Relaxed structures from a DFT study of interstitial As in SiO2 (P3221)

They can include metastable forms and reference structures, such as a clean host or a free molecule. Learned potentials proposed many of the starting structures, and made any amorphous part.

A periodic cell (AsO48Si24, charge +2, atomic moments summing to 0.6 μB), relaxed in r2SCAN:
73
Lattice="-4.9196 -8.521 0 -9.8392 0 0 0 0 -10.8317" pbc="T T T"
Si -8.597 -6.295 -10.803
Si -6.08 -2.067 -10.83
O -7.154 -5.919 -10.168
O -11.897 -5.857 -10.147
O -9.669 -1.967 -10.108
O -4.654 -1.808 -10.141
As -14.481 -8.372 -10.038
O -4.635 -6.287 -9.683
O -2.266 -2.829 -9.699
O -7.127 -2.626 -9.718
O -9.541 -6.8 -9.594
Si -10.99 -6.526 -8.956
Si -6.156 -6.208 -8.972
Si -8.52 -2.47 -8.955
Si -3.627 -2.29 -8.994
O -11.674 -7.909 -8.475
O -6.307 -7.755 -8.424
O -9.038 -3.831 -8.322
O -4.222 -3.532 -8.178
O -3.29 -1.039 -8.046
O -8.485 -1.256 -7.876
O -6.179 -5.192 -7.769
O -10.942 -5.501 -7.718
Si -7.332 -8.46 -7.288
Si -7.613 -0.015 -7.246
Si -9.992 -4.351 -7.102
Si -5.165 -4.157 -7.032
O -13.541 -7.415 -6.666
O -8.278 -7.305 -6.7
O -10.869 -3.118 -6.56
O -6.111 -3.051 -6.37
O -1.51 -0.583 -6.131
O -6.645 -0.518 -6.07
O -4.258 -4.937 -5.967
O -9.07 -4.934 -5.918
Si -8.51 -6.356 -5.399
Si -3.696 -6.35 -5.431
Si -10.922 -1.972 -5.417
Si -6.081 -1.828 -5.318
O -12.034 -6.152 -4.882
O -4.562 -1.559 -4.851
O -9.478 -1.746 -4.739
O -7.111 -6.141 -4.639
O -9.587 -7.013 -4.378
O -2.142 -2.404 -4.281
O -4.621 -6.898 -4.221
O -6.992 -2.2 -4.039
Si -11.005 -6.598 -3.729
Si -3.624 -2.188 -3.694
Si -6.054 -6.631 -3.528
Si -8.516 -2.161 -3.517
O -4.26 -3.59 -3.204
O -11.619 -7.833 -2.879
O -8.921 -3.595 -2.912
O -6.534 -7.996 -2.807
O -10.834 -5.405 -2.667
O -5.916 -5.487 -2.387
O -3.592 -1.196 -2.416
O -8.614 -1.054 -2.311
Si -5.045 -4.211 -1.951
Si -9.942 -4.323 -1.907
Si -12.469 -8.519 -1.73
Si -2.643 -0.098 -1.734
O -10.969 -3.249 -1.268
O -5.978 -3.148 -1.185
O -8.454 -7.465 -1.064
O -3.898 -4.712 -0.885
O -13.407 -7.413 -0.838
O -9.141 -4.957 -0.663
O -6.64 -0.666 -0.586
O -1.79 -0.835 -0.54
Si -3.475 -5.949 -0.01
Si -11.148 -2.29 -0.025

A periodic cell (AsO48Si24, charge -2, atomic moments summing to 0.5 μB), relaxed in r2SCAN:
73
Lattice="-4.9196 -8.521 0 -9.8392 0 0 0 0 -10.8317" pbc="T T T"
Si -3.377 -5.788 -10.814
Si -1.25 -2.078 -10.788
Si -6.186 -1.881 -10.821
As -9.878 -0.108 -10.78
O -6.949 -6.127 -10.334
O -11.727 -5.676 -10.19
O -4.822 -1.581 -10.035
O -9.845 -2.792 -9.811
O -7.18 -2.626 -9.793
O -9.417 -6.742 -9.653
O -4.296 -6.185 -9.552
O -2.374 -2.532 -9.642
Si -5.85 -6.73 -9.262
Si -10.864 -6.398 -9.03
Si -8.553 -2.528 -8.954
Si -3.761 -2.17 -8.968
O -11.579 -7.736 -8.46
O -6.526 -7.958 -8.386
O -4.386 -3.493 -8.292
O -8.51 -1.111 -8.126
O -6.032 -5.606 -7.988
O -8.56 -3.732 -7.862
O -10.694 -5.391 -7.785
O -3.58 -1.046 -7.808
Si -7.53 -0.065 -7.39
Si -5.19 -4.454 -7.281
Si -7.482 -8.467 -7.218
Si -9.813 -4.285 -7.022
O -10.809 -3.078 -6.616
O -13.339 -7.602 -6.473
O -8.342 -7.283 -6.526
O -6.201 -3.533 -6.401
O -6.521 -0.889 -6.436
O -4.105 -5.068 -6.227
O -1.643 -0.589 -6.043
O -9.188 -4.932 -5.684
Si -6.098 -2.17 -5.555
Si -13.481 -6.379 -5.422
Si -10.92 -1.971 -5.448
Si -8.599 -6.361 -5.228
O -4.553 -1.971 -5.147
O -9.468 -1.733 -4.806
O -12.075 -6.074 -4.701
O -7.24 -6.095 -4.41
O -9.699 -7.058 -4.289
O -4.721 -6.782 -4.286
O -2.099 -2.5 -4.312
O -7.009 -2.307 -4.23
Si -3.613 -2.169 -3.855
Si -8.485 -2.148 -3.583
Si -11.071 -6.63 -3.539
Si -6.046 -6.513 -3.408
O -3.688 -0.776 -3.066
O -4.118 -3.448 -3.027
O -8.937 -3.558 -2.943
O -11.68 -7.921 -2.833
O -6.443 -7.877 -2.645
O -10.756 -5.41 -2.535
O -8.563 -1.013 -2.463
O -5.812 -5.3 -2.36
Si -2.792 -0.087 -1.902
Si -9.89 -4.252 -1.819
Si -4.981 -4.027 -1.8
Si -12.741 -8.355 -1.581
O -13.133 -6.767 -1.266
O -5.977 -2.883 -1.252
O -8.574 -7.424 -1.214
O -10.889 -3.196 -1.181
O -2.462 -1.244 -0.891
O -8.91 -4.917 -0.717
O -3.981 -4.417 -0.595
O -6.742 -0.473 -0.521
Si -8.446 -6.305 -0.052

A periodic cell (AsO48Si24, charge -2, atomic moments summing to 0.5 μB), relaxed in r2SCAN:
73
Lattice="-4.9196 -8.521 0 -9.8392 0 0 0 0 -10.8317" pbc="T T T"
Si -10.972 -2.068 -10.828
Si -6.185 -2.141 -10.633
O -4.641 -1.881 -10.227
O -12.212 -5.949 -10.083
O -9.517 -1.913 -10.136
O -4.89 -6.688 -10.047
O -7.339 -5.644 -10.011
O -9.716 -6.695 -9.838
O -2.15 -2.544 -9.654
O -7.057 -2.359 -9.295
Si -6.21 -6.415 -9.166
Si -3.628 -2.339 -9.059
Si -11.082 -6.439 -9.033
O -6.81 -7.853 -8.758
Si -8.589 -2.154 -8.839
O -4.147 -3.716 -8.417
O -11.52 -7.809 -8.312
O -9.037 -3.464 -8.021
O -10.891 -5.302 -7.898
O -3.576 -1.193 -7.923
O -8.642 -0.853 -7.899
O -5.874 -5.558 -7.84
Si -2.533 -0.048 -7.466
Si -4.998 -4.359 -7.193
Si -12.505 -8.399 -7.15
Si -9.996 -4.29 -7.019
O -1.289 -0.679 -6.677
O -8.307 -7.49 -6.639
O -5.991 -3.261 -6.553
O -13.316 -7.226 -6.444
O -10.977 -3.264 -6.255
O -3.978 -4.861 -6.073
O -6.688 -0.761 -6.144
O -9.064 -5.1 -5.97
Si -1.137 -1.799 -5.513
Si -8.376 -6.456 -5.411
Si -6.117 -2.09 -5.428
Si -13.164 -6.091 -5.191
O -11.592 -6.544 -4.877
O -6.888 -6.166 -4.863
O -4.704 -1.75 -4.791
O -9.52 -1.642 -4.825
O -2.306 -1.511 -4.501
O -7.183 -2.609 -4.325
O -9.214 -7.128 -4.206
O -4.418 -6.708 -4.131
Si -8.617 -2.313 -3.663
Si -10.703 -6.965 -3.593
Si -5.914 -6.486 -3.6
As -2.535 -4.174 -3.559
Si -3.635 -2.138 -3.567
O -9.213 -3.698 -3.113
O -11.349 -8.31 -2.969
O -6.336 -7.817 -2.815
O -6.063 -5.253 -2.571
O -4.874 -2.86 -2.59
O -8.51 -1.254 -2.432
O -3.468 -0.936 -2.423
O -10.588 -5.969 -2.332
Si -10.284 -4.351 -2.042
Si -7.488 -0.173 -1.809
Si -7.379 -8.439 -1.749
Si -5.292 -4.111 -1.733
O -13.206 -7.405 -1.24
O -11.007 -3.15 -1.165
O -8.207 -7.234 -1.072
O -4.085 -4.855 -0.904
O -9.221 -4.756 -0.766
O -6.332 -3.503 -0.642
O -6.702 -0.825 -0.564
O -1.579 -0.639 -0.587
Si -3.67 -6.227 -0.168
Si -8.642 -6.06 -0.059
